Relaxed structures: NbSe2

A uniaxial stress strained NbSe2 along [11-20]. Positive strain is tensile. The atoms and the rest of the lattice relaxed, so that the only stress is the imposed one.

NbSe2 (P63mc), relaxed in r2SCAN+D3(BJ) (VASP):
{"group": "P6_3mc", "cell": {"a": 3.461, "c": 25.211}, "sites": [["Nb", "2b", "1/3", "2/3", 0.0016], ["Nb", "2b", "1/3", "2/3", 0.2497], ["Se", "2a", 0, 0, 0.0671], ["Se", "2a", 0, 0, 0.4356], ["Se", "2b", "1/3", "2/3", 0.684], ["Se", "2b", "1/3", "2/3", 0.8156]]}

NbSe2 (P63mc), -1% uniaxial strain along [11-20], relaxed in r2SCAN+D3(BJ) (VASP):
{"group": "Cmc2_1", "cell": {"a": 3.426, "b": 6.013, "c": 25.287}, "sites": [["Nb", "4a", 0, 0.3316, 0.4984], ["Nb", "4a", 0, 0.3396, 0.2503], ["Se", "4a", 0, 0.0006, 0.933], ["Se", "4a", 0, 0.0007, 0.0645], ["Se", "4a", 0, 0.3281, 0.6844], ["Se", "4a", 0, 0.3281, 0.8159]]}

NbSe2 (P63mc), -1% uniaxial strain along [11-20], relaxed in rev-vdW-DF2 (Quantum ESPRESSO):
{"group": "Cmc2_1", "cell": {"a": 3.422, "b": 6.006, "c": 25.184}, "sites": [["Nb", "4a", 0, 0.3318, 0.4982], ["Nb", "4a", 0, 0.3373, 0.2505], ["Se", "4a", 0, 0.0005, 0.0653], ["Se", "4a", 0, 0.0005, 0.9318], ["Se", "4a", 0, 0.3304, 0.8172], ["Se", "4a", 0, 0.3304, 0.6836]]}

NbSe2 (P63mc), -0.5% uniaxial strain along [11-20], relaxed in r2SCAN+D3(BJ) (VASP):
{"group": "Cmc2_1", "cell": {"a": 3.444, "b": 6.004, "c": 25.253}, "sites": [["Nb", "4a", 0, 0.3321, 0.4984], ["Nb", "4a", 0, 0.3378, 0.2503], ["Se", "4a", 0, 0.0007, 0.933], ["Se", "4a", 0, 0.0008, 0.0645], ["Se", "4a", 0, 0.3294, 0.6844], ["Se", "4a", 0, 0.3294, 0.8159]]}

NbSe2 (P63mc), -0.5% uniaxial strain along [11-20], relaxed in rev-vdW-DF2 (Quantum ESPRESSO):
{"group": "Cmc2_1", "cell": {"a": 3.44, "b": 5.997, "c": 25.161}, "sites": [["Nb", "4a", 0, 0.3325, 0.4982], ["Nb", "4a", 0, 0.3353, 0.2505], ["Se", "4a", 0, 0.0003, 0.0653], ["Se", "4a", 0, 0.0003, 0.9318], ["Se", "4a", 0, 0.3319, 0.8171], ["Se", "4a", 0, 0.3319, 0.6836]]}

NbSe2 (P63mc), +0.5% uniaxial strain along [11-20], relaxed in r2SCAN+D3(BJ) (VASP):
{"group": "Cmc2_1", "cell": {"a": 3.478, "b": 5.984, "c": 25.195}, "sites": [["Nb", "4a", 0, 0.3294, 0.7503], ["Nb", "4a", 0, 0.3344, 0.9984], ["Se", "4a", 0, 0.0005, 0.933], ["Se", "4a", 0, 0.0006, 0.0644], ["Se", "4a", 0, 0.3367, 0.3159], ["Se", "4a", 0, 0.3367, 0.1844]]}

NbSe2 (P63mc), +0.5% uniaxial strain along [11-20], relaxed in rev-vdW-DF2 (Quantum ESPRESSO):
{"group": "Cmc2_1", "cell": {"a": 3.474, "b": 5.978, "c": 25.119}, "sites": [["Nb", "4a", 0, 0.3315, 0.7505], ["Nb", "4a", 0, 0.3341, 0.9982], ["Se", "4a", 0, 0.0002, 0.0652], ["Se", "4a", 0, 0.0003, 0.9319], ["Se", "4a", 0, 0.3346, 0.1837], ["Se", "4a", 0, 0.3347, 0.3171]]}

NbSe2 (P63mc), +1% uniaxial strain along [11-20], relaxed in r2SCAN+D3(BJ) (VASP):
{"group": "Cmc2_1", "cell": {"a": 3.495, "b": 5.974, "c": 25.17}, "sites": [["Nb", "4a", 0, 0.3284, 0.7503], ["Nb", "4a", 0, 0.3348, 0.9984], ["Se", "4a", 0, 0.0003, 0.933], ["Se", "4a", 0, 0.0004, 0.0644], ["Se", "4a", 0, 0.3372, 0.3159], ["Se", "4a", 0, 0.3372, 0.1844]]}

NbSe2 (P63mc), +1% uniaxial strain along [11-20], relaxed in rev-vdW-DF2 (Quantum ESPRESSO):
{"group": "Cmc2_1", "cell": {"a": 3.492, "b": 5.969, "c": 25.094}, "sites": [["Nb", "4a", 0, 0.3294, 0.7505], ["Nb", "4a", 0, 0.3348, 0.9982], ["Se", "4a", 0, 0.0004, 0.0652], ["Se", "4a", 0, 0.0005, 0.9319], ["Se", "4a", 0, 0.3362, 0.1837], ["Se", "4a", 0, 0.3362, 0.317]]}

NbSe2 (P63mc), +1% uniaxial strain along [11-20], other dimensions held, relaxed in r2SCAN+D3(BJ) (VASP):
{"group": "Cmc2_1", "cell": {"a": 3.495, "b": 5.994, "c": 25.221}, "sites": [["Nb", "4a", 0, 0.3283, 0.7503], ["Nb", "4a", 0, 0.3347, 0.9985], ["Se", "4a", 0, 0.0005, 0.9332], ["Se", "4a", 0, 0.0007, 0.0643], ["Se", "4a", 0, 0.3375, 0.3157], ["Se", "4a", 0, 0.3376, 0.1846]]}

NbSe2 (P63mc), +1% uniaxial strain along [11-20], other dimensions held, relaxed in rev-vdW-DF2 (Quantum ESPRESSO):
{"group": "Cmc2_1", "cell": {"a": 3.492, "b": 5.988, "c": 25.136}, "sites": [["Nb", "4a", 0, 0.3308, 0.7505], ["Nb", "4a", 0, 0.3343, 0.9982], ["Se", "4a", 0, 0.0002, 0.065], ["Se", "4a", 0, 0.0002, 0.9321], ["Se", "4a", 0, 0.335, 0.1838], ["Se", "4a", 0, 0.3351, 0.3169]]}
